Relaxed structures: Ga6PAs5

Biaxial strain was applied to Ga6PAs5 in the (001) plane. Positive strain is tensile. Indices refer to the conventional cell of the ordered crystal (Cm). On the cubic axes of the simpler crystal in which P and As aren't told apart, (001) is of the type {111}. The atoms and the rest of the lattice relaxed, so that the only stress is the imposed one.

Ga6PAs5 (Cm), -0.75% biaxial strain in the (001) plane, relaxed in PBE (VASP):
{"group": "Cm", "cell": {"a": 6.934, "b": 12.012, "c": 7.001, "beta": 109.26}, "sites": [["As", "2a", 0.3746, 0, 0.126], ["As", "4b", 0.3753, 0.1672, 0.6255], ["As", "4b", 0.3756, 0.3347, 0.1259], ["Ga", "2a", 0.0085, 0.5, 0.5025], ["Ga", "2a", 0.4966, 0.5, 0.9896], ["Ga", "4b", 0.4968, 0.3384, 0.5017], ["Ga", "4b", 0.4999, 0.1669, 0], ["P", "2a", 0.3749, 0.5, 0.6256]]}

Ga6PAs5 (Cm), -1.5% biaxial strain in the (001) plane, relaxed in PBE (VASP):
{"group": "Cm", "cell": {"a": 6.882, "b": 11.921, "c": 7.015, "beta": 109.07}, "sites": [["As", "2a", 0.1253, 0.5, 0.8733], ["As", "4b", 0.1241, 0.1653, 0.8734], ["As", "4b", 0.1244, 0.3328, 0.3737], ["Ga", "2a", 0.0037, 0, 0.0112], ["Ga", "2a", 0.4917, 0, 0.4982], ["Ga", "4b", 0.0003, 0.3331, 0.0007], ["Ga", "4b", 0.0034, 0.1617, 0.499], ["P", "2a", 0.1249, 0, 0.3738]]}

Ga6PAs5 (Cm), -2.25% biaxial strain in the (001) plane, relaxed in PBE (VASP):
{"group": "Cm", "cell": {"a": 6.83, "b": 11.83, "c": 7.03, "beta": 108.87}, "sites": [["As", "2a", 0.1251, 0.5, 0.8725], ["As", "4b", 0.1238, 0.1653, 0.8726], ["As", "4b", 0.1242, 0.3328, 0.3729], ["Ga", "2a", 0.0039, 0, 0.0121], ["Ga", "2a", 0.4919, 0, 0.4989], ["Ga", "4b", 0.0005, 0.3332, 0.0014], ["Ga", "4b", 0.0037, 0.1617, 0.4997], ["P", "2a", 0.1247, 0, 0.3733]]}

Ga6PAs5 (Cm), -2.25% biaxial strain in the (001) plane, other dimensions held, relaxed in PBE (VASP):
{"group": "Cm", "cell": {"a": 6.83, "b": 11.83, "c": 6.97, "beta": 109.04}, "sites": [["As", "2a", 0.1253, 0.5, 0.873], ["As", "4b", 0.124, 0.1653, 0.8732], ["As", "4b", 0.1244, 0.3328, 0.3736], ["Ga", "2a", 0.0037, 0, 0.0114], ["Ga", "2a", 0.4917, 0, 0.4983], ["Ga", "4b", 0.0004, 0.3331, 0.0008], ["Ga", "4b", 0.0035, 0.1617, 0.4992], ["P", "2a", 0.1248, 0, 0.3737]]}
